Relaxed structures: Cd2AlNbS6

Biaxial strain was applied to Cd2AlNbS6 in the (11-20) plane. Positive strain is tensile. Indices refer to the conventional cell of the ordered crystal (R3). The atoms and the rest of the lattice relaxed, so that the only stress is the imposed one.

Cd2AlNbS6 (R3), -0.75% biaxial strain in the (11-20) plane, relaxed in PBE (GPAW):
10
Lattice="-5.2915 3.5071 3.2162 -1.0661 7.0129 0.005 -5.2885 3.5029 -3.2068" pbc="T T T"
S -4.95 6.119 -2.334
S -8.407 6.851 -1.304
S -5.143 9.573 -1.175
Nb -1.779 2.132 -0.002
Cd -4.2 5.06 -0.002
Cd -6.867 8.261 0.024
Al -9.884 11.91 0.015
S -6.603 4.758 1.088
S -3.536 7.299 1.264
S -6.861 8.151 2.498

Cd2AlNbS6 (R3), +0.75% biaxial strain in the (11-20) plane, relaxed in PBE (GPAW):
10
Lattice="-5.3685 3.5561 3.1723 -1.0822 7.1189 -0.0047 -5.3713 3.5599 -3.1813" pbc="T T T"
S -5.055 6.236 -2.297
S -8.542 6.959 -1.3
S -5.207 9.716 -1.174
Nb -1.802 2.18 0.002
Cd -4.256 5.122 0.001
Cd -6.919 8.337 -0.024
Al -10.046 12.088 -0.015
S -6.715 4.847 1.059
S -3.61 7.431 1.224
S -6.958 8.257 2.455

Cd2AlNbS6 (R3), +1.5% biaxial strain in the (11-20) plane, relaxed in PBE (GPAW):
10
Lattice="-5.4074 3.5812 3.1521 -1.0903 7.1719 -0.0082 -5.4124 3.5877 -3.1677" pbc="T T T"
S -5.108 6.294 -2.276
S -8.609 7.013 -1.298
S -5.239 9.786 -1.171
Nb -1.815 2.204 0.005
Cd -4.283 5.154 0.003
Cd -6.948 8.377 -0.047
Al -10.127 12.177 -0.027
S -6.771 4.892 1.047
S -3.646 7.498 1.208
S -7.006 8.31 2.436

Cd2AlNbS6 (R3), +1.5% biaxial strain in the (11-20) plane, other dimensions held, relaxed in PBE (GPAW):
10
Lattice="-5.4099 3.5845 3.194 -1.0903 7.1719 0 -5.4099 3.5845 -3.194" pbc="T T T"
S -5.11 6.291 -2.297
S -8.596 7.009 -1.303
S -5.241 9.78 -1.169
Nb -1.817 2.198 0.005
Cd -4.282 5.155 0.008
Cd -6.947 8.371 -0.02
Al -10.126 12.183 -0.003
S -6.773 4.902 1.076
S -3.649 7.503 1.233
S -7.008 8.311 2.47
